Monoclinic SnGeGaSb3Se8 from first principles

This crystal was built from Ge2BiSb3Te8 (Pm; itself made from GeSb2Te4 by substitution) by replacing 50% of the Ge by Sn in an ordered pattern, then replacing Bi by Ga, then replacing Te by Se.

Method
Structure relaxed by PBE+D3(BJ) in the program VASP.

Computing times, on virtual CPUs of a shared server
Method | k-points | One run
PBE+D3(BJ) (VASP) | 5×8×3 | 2.4 min on 6 CPUs
r2SCAN (VASP) | 5×8×3 | 4.8 min on 8 CPUs
One run is the wall time to compute the 14-atom cell from scratch, at fixed geometry with those k-points, plus any analysis of its bands, orbitals and charges, which differs between methods.

The density of states is a broadened average over interpolated bands, and can be 20% or more from the value at the Fermi level itself.

Properties
Formation energy (eV/atom): PBE+D3(BJ) gives −0.191
Volume per atom (Å³): PBE+D3(BJ) gives 24.13
Density of states within 0.4 eV of E_F (states/eV per atom): PBE+D3(BJ) gives 0.28

It has no band gap in PBE+D3(BJ).

Structure
The crystal is monoclinic (Pm). Its primitive cell in POSCAR format:
SnGeGaSb3Se8
1.0
0 6.758 0.0011
3.8998 0 0
0 -2.3222 -12.8166
Sn Ge Sb Se Ga
1 1 3 8 1
Direct
0.0106 0 0.004
0.5033 0.5 0.0006
0.0976 0 0.4124
0.663 0.5 0.4215
0.3496 0.5 0.5754
0.4288 0 0.3119
0.5758 0 0.6923
0.3143 0 0.8892
0.7124 0 0.1311
0.9027 0.5 0.2683
0.0603 0.5 0.693
0.7974 0.5 0.8821
0.2159 0.5 0.128
0.8683 0 0.5902